Relaxed structures: Sr3AsCl3

One point defect at a time was put into Sr3AsCl3: Cl vacancy; Cl interstitial; H interstitial. The perfect cell has 28 atoms. Its lattice was held, and the atoms relaxed.

A neutral Cl vacancy in Sr3AsCl3 (Pm-3m), 28-atom cell, spin-polarized, relaxed in PBEsol (Quantum ESPRESSO):
{"group": "I4/mmm", "cell": {"a": 12.033, "c": 12.033}, "sites": [["As", "8h", 0.2498, 0.2498, 0], ["Cl", "2b", 0, 0, 0.5], ["Cl", "4c", 0, 0.5, 0], ["Cl", "16n", 0, 0.2515, 0.2503], ["Sr", "8f", 0.25, 0.25, 0.25], ["Sr", "8i", 0, 0.2526, 0], ["Sr", "8j", 0, 0.2495, 0.5]]}

A neutral Cl interstitial in Sr3AsCl3 (Pm-3m), 28-atom cell, relaxed in PBEsol (Quantum ESPRESSO):
{"group": "R3m", "cell": {"a": 17.017, "c": 10.421}, "sites": [["As", "3a", 0, 0, 0.4969], ["As", "9b", 0.0023, 0.5012, 0.5072], ["Cl", "3a", 0, 0, 0.8548], ["Cl", "9b", 0.0834, 0.1667, 0.168], ["Cl", "9b", 0.2169, 0.1084, 0.8128], ["Cl", "18c", 0.0879, 0.4164, 0.1738], ["Sr", "9b", 0.0784, 0.1567, 0.6861], ["Sr", "9b", 0.1674, 0.0837, 0.3377], ["Sr", "18c", 0.0818, 0.4122, 0.6699]]}

A neutral H interstitial in Sr3AsCl3 (Pm-3m), 28-atom cell, spin-polarized, relaxed in PBEsol (Quantum ESPRESSO):
{"group": "R3m", "cell": {"a": 17.017, "c": 10.421}, "sites": [["As", "3a", 0, 0, 0.5068], ["As", "9b", 0.1673, 0.3347, 0.8302], ["Cl", "9b", 0.0876, 0.1753, 0.1654], ["Cl", "9b", 0.1676, 0.0838, 0.831], ["Cl", "18c", 0.0007, 0.2488, 0.4963], ["H", "3a", 0, 0, 0.3266], ["Sr", "9b", 0.0842, 0.1684, 0.6667], ["Sr", "9b", 0.1639, 0.082, 0.3262], ["Sr", "18c", 0.0006, 0.2517, 0.9967]]}
